Relaxed structures: Co3Ni3Cu4

The amount of Ir in Co3Ni3Cu4 was varied, by putting it in place of one Co atom (next to 9 Co and 3 Cu) in cells of 30 and 20 atoms. In each cell the atoms and the lattice relaxed.

Ir substituting for Co (next to 9 Co and 3 Cu) in Co3Ni3Cu4 (P3m1), 11.1% Ir, spin-polarized, relaxed in r2SCAN:
{"group": "P31m", "cell": {"a": 4.326, "c": 20.541}, "sites": [["Co", "2b", "1/3", "2/3", 0.2562], ["Co", "3c", 0, 0.3332, 0.5496], ["Co", "3c", 0, 0.3365, 0.3533], ["Cu", "1a", 0, 0, 0.8486], ["Cu", "2b", "1/3", "2/3", 0.8485], ["Cu", "3c", 0, 0.3332, 0.7467], ["Cu", "3c", 0, 0.3332, 0.9502], ["Cu", "3c", 0, 0.3359, 0.1491], ["Ir", "1a", 0, 0, 0.2537], ["Ni", "1a", 0, 0, 0.0498], ["Ni", "1a", 0, 0, 0.4516], ["Ni", "1a", 0, 0, 0.6458], ["Ni", "2b", "1/3", "2/3", 0.0496], ["Ni", "2b", "1/3", "2/3", 0.4519], ["Ni", "2b", "1/3", "2/3", 0.6459]]}

Ir substituting for Co (next to 9 Co and 3 Cu) in Co3Ni3Cu4 (P3m1), 11.1% Ir, spin-polarized, relaxed in PBEsol:
{"group": "P31m", "cell": {"a": 4.3, "c": 20.396}, "sites": [["Co", "2b", "1/3", "2/3", 0.2566], ["Co", "3c", 0, 0.3332, 0.5486], ["Co", "3c", 0, 0.3375, 0.354], ["Cu", "1a", 0, 0, 0.8482], ["Cu", "2b", "1/3", "2/3", 0.8482], ["Cu", "3c", 0, 0.3331, 0.9505], ["Cu", "3c", 0, 0.3333, 0.7459], ["Cu", "3c", 0, 0.3361, 0.1502], ["Ir", "1a", 0, 0, 0.2547], ["Ni", "1a", 0, 0, 0.0503], ["Ni", "1a", 0, 0, 0.4512], ["Ni", "1a", 0, 0, 0.645], ["Ni", "2b", "1/3", "2/3", 0.0502], ["Ni", "2b", "1/3", "2/3", 0.4515], ["Ni", "2b", "1/3", "2/3", 0.645]]}

Ir substituting for Co (next to 9 Co and 3 Cu) in Co3Ni3Cu4 (P3m1), 11.1% Ir, spin-polarized, relaxed in r2SCAN+rVV10:
{"group": "P31m", "cell": {"a": 4.311, "c": 20.455}, "sites": [["Co", "2b", "1/3", "2/3", 0.256], ["Co", "3c", 0, 0.3331, 0.5497], ["Co", "3c", 0, 0.3367, 0.3533], ["Cu", "1a", 0, 0, 0.8486], ["Cu", "2b", "1/3", "2/3", 0.8485], ["Cu", "3c", 0, 0.3332, 0.9502], ["Cu", "3c", 0, 0.3332, 0.7468], ["Cu", "3c", 0, 0.3362, 0.149], ["Ir", "1a", 0, 0, 0.2536], ["Ni", "1a", 0, 0, 0.0498], ["Ni", "1a", 0, 0, 0.4516], ["Ni", "1a", 0, 0, 0.646], ["Ni", "2b", "1/3", "2/3", 0.0495], ["Ni", "2b", "1/3", "2/3", 0.4519], ["Ni", "2b", "1/3", "2/3", 0.646]]}

Ir substituting for Co (next to 9 Co and 3 Cu) in Co3Ni3Cu4 (P3m1), 16.7% Ir, spin-polarized, relaxed in r2SCAN:
20
Lattice="2.5179 0 0 -1.259 2.1806 0 0 0 40.9093" pbc="T T T"
Cu 1.259 0.727 0.94
Cu 0 0 3.017
Cu 1.259 0.727 5.095
Ni 0 0 7.154
Co 1.259 0.727 9.122
Ni 0 0 11.119
Co 1.259 0.727 13.105
Ir 0 0 15.235
Cu 1.259 0.727 17.505
Ni 0 0 19.536
Cu 1.259 0.727 21.569
Cu 0 0 23.646
Cu 1.259 0.727 25.723
Ni 0 0 27.782
Co 1.259 0.727 29.748
Ni 0 0 31.744
Co 1.259 0.727 33.763
Co 0 0 35.688
Cu 1.259 0.727 37.783
Ni 0 0 39.818

Ir substituting for Co (next to 9 Co and 3 Cu) in Co3Ni3Cu4 (P3m1), 16.7% Ir, spin-polarized, relaxed in PBEsol:
20
Lattice="2.5077 0 0 -1.2538 2.1717 0 0 0 40.6286" pbc="T T T"
Cu 1.254 0.724 0.921
Cu 0 0 2.994
Cu 1.254 0.724 5.071
Ni 0 0 7.117
Co 1.254 0.724 9.068
Ni 0 0 11.035
Co 1.254 0.724 12.998
Ir 0 0 15.118
Cu 1.254 0.724 17.377
Ni 0 0 19.401
Cu 1.254 0.724 21.422
Cu 0 0 23.494
Cu 1.254 0.724 25.571
Ni 0 0 27.617
Co 1.254 0.724 29.565
Ni 0 0 31.535
Co 1.254 0.724 33.524
Co 0 0 35.432
Cu 1.254 0.724 37.499
Ni 0 0 39.527

Ir substituting for Co (next to 9 Co and 3 Cu) in Co3Ni3Cu4 (P3m1), 16.7% Ir, spin-polarized, relaxed in r2SCAN+rVV10:
20
Lattice="2.5092 0 0 -1.2546 2.173 0 0 0 40.7415" pbc="T T T"
Cu 1.255 0.724 0.938
Cu 0 0 3.004
Cu 1.255 0.724 5.072
Ni 0 0 7.121
Co 1.255 0.724 9.083
Ni 0 0 11.072
Co 1.255 0.724 13.051
Ir 0 0 15.177
Cu 1.255 0.724 17.436
Ni 0 0 19.458
Cu 1.255 0.724 21.482
Cu 0 0 23.549
Cu 1.255 0.724 25.615
Ni 0 0 27.665
Co 1.255 0.724 29.624
Ni 0 0 31.614
Co 1.255 0.724 33.624
Co 0 0 35.546
Cu 1.255 0.724 37.63
Ni 0 0 39.656
